Relaxed structures: IrRh4

Films of IrRh4 with (10-11) faces were cut to different thicknesses. Each has the bulk's composition, and bare surfaces. Indices refer to the conventional cell of the ordered crystal (R-3m). On the cubic axes of the simpler crystal in which Rh and Ir aren't told apart, (10-11) is of the type {733}. The in-plane lattice was held at the bulk's, and all atoms relaxed.

The (10-11) surface of IrRh4 (R-3m), 4.6 Å film, relaxed in r2SCAN:
10
Lattice="11.1081 0.0005 0 -0.3266 2.6732 0 0 0 17.168" pbc="T T F"
Rh 2.035 0.249 6.493
Rh 4.349 0.531 7.354
Ir -0.075 1.347 7.474
Rh 6.356 2.133 7.596
Rh 8.801 2.432 8.336
Rh 2.308 1.638 8.832
Rh 4.752 1.937 9.572
Ir 0.402 0.049 9.694
Rh 7.086 0.866 9.814
Rh 9.4 1.148 10.675

The (10-11) surface of IrRh4 (R-3m), 4.6 Å film, relaxed in PBEsol:
10
Lattice="11.0512 0 0 -0.325 2.6604 0 0 0 17.168" pbc="T T F"
Rh 2.031 0.248 6.503
Rh 4.338 0.53 7.369
Ir -0.075 1.341 7.475
Rh 6.34 2.125 7.597
Rh 8.762 2.421 8.354
Rh 2.289 1.63 8.814
Rh 4.711 1.926 9.571
Ir 0.4 0.049 9.693
Rh 7.038 0.86 9.799
Rh 9.346 1.142 10.665

The (10-11) surface of IrRh4 (R-3m), 6.9 Å film, relaxed in r2SCAN:
15
Lattice="11.1081 0.0005 0 -0.3266 2.6732 0 0 0 19.4834" pbc="T T F"
Rh 2.208 0.27 6.663
Rh 6.488 2.149 7.135
Ir -0.004 1.356 7.503
Rh 4.562 0.557 7.86
Rh 8.826 2.435 8.247
Rh 2.308 1.639 8.866
Rh 6.882 0.841 9.319
Ir 0.327 0.04 9.742
Rh 4.553 1.913 10.164
Rh 9.127 1.115 10.617
Rh 2.608 0.319 11.236
Rh 6.872 2.196 11.623
Ir 0.331 1.397 11.98
Rh 4.947 0.604 12.348
Rh 9.226 2.484 12.821

The (10-11) surface of IrRh4 (R-3m), 6.9 Å film, relaxed in PBEsol:
15
Lattice="11.0512 0 0 -0.325 2.6604 0 0 0 19.4834" pbc="T T F"
Rh 2.209 0.27 6.675
Rh 6.452 2.138 7.14
Ir 0.002 1.35 7.505
Rh 4.538 0.554 7.868
Rh 8.777 2.422 8.26
Rh 2.293 1.63 8.876
Rh 6.842 0.836 9.322
Ir 0.325 0.04 9.742
Rh 4.535 1.904 10.162
Rh 9.083 1.11 10.608
Rh 2.599 0.317 11.223
Rh 6.838 2.185 11.615
Ir 0.323 1.39 11.979
Rh 4.924 0.602 12.343
Rh 9.167 2.47 12.809

The (10-11) surface of IrRh4 (R-3m), 9.3 Å film, relaxed in r2SCAN:
20
Lattice="11.1081 0.0005 0 -0.3266 2.6732 0 0 0 21.7987" pbc="T T F"
Rh 2.208 0.27 6.629
Rh 6.487 2.149 7.094
Ir 0.001 1.357 7.492
Rh 4.577 0.559 7.848
Rh 8.822 2.434 8.212
Rh 2.317 1.64 8.842
Rh 6.871 0.839 9.306
Ir 0.303 0.037 9.767
Rh 4.566 1.914 10.222
Rh 9.143 1.117 10.653
Rh 2.619 0.32 11.146
Rh 6.869 2.196 11.576
Ir 0.351 1.399 12.032
Rh 4.891 0.597 12.492
Rh 9.118 2.471 12.957
Rh 2.613 1.676 13.587
Rh 7.184 0.878 13.951
Ir 0.652 0.08 14.307
Rh 4.948 1.961 14.705
Rh 9.554 1.167 15.17

The (10-11) surface of IrRh4 (R-3m), 9.3 Å film, relaxed in PBEsol:
20
Lattice="11.0512 0 0 -0.325 2.6604 0 0 0 21.7987" pbc="T T F"
Rh 2.206 0.27 6.649
Rh 6.452 2.138 7.111
Ir 0.006 1.351 7.5
Rh 4.55 0.556 7.866
Rh 8.773 2.422 8.241
Rh 2.302 1.631 8.859
Rh 6.833 0.835 9.316
Ir 0.305 0.037 9.767
Rh 4.546 1.905 10.218
Rh 9.096 1.111 10.648
Rh 2.605 0.318 11.15
Rh 6.83 2.184 11.58
Ir 0.345 1.392 12.032
Rh 4.868 0.595 12.483
Rh 9.074 2.459 12.94
Rh 2.603 1.668 13.557
Rh 7.151 0.874 13.932
Ir 0.644 0.079 14.299
Rh 4.924 1.952 14.687
Rh 9.495 1.16 15.15
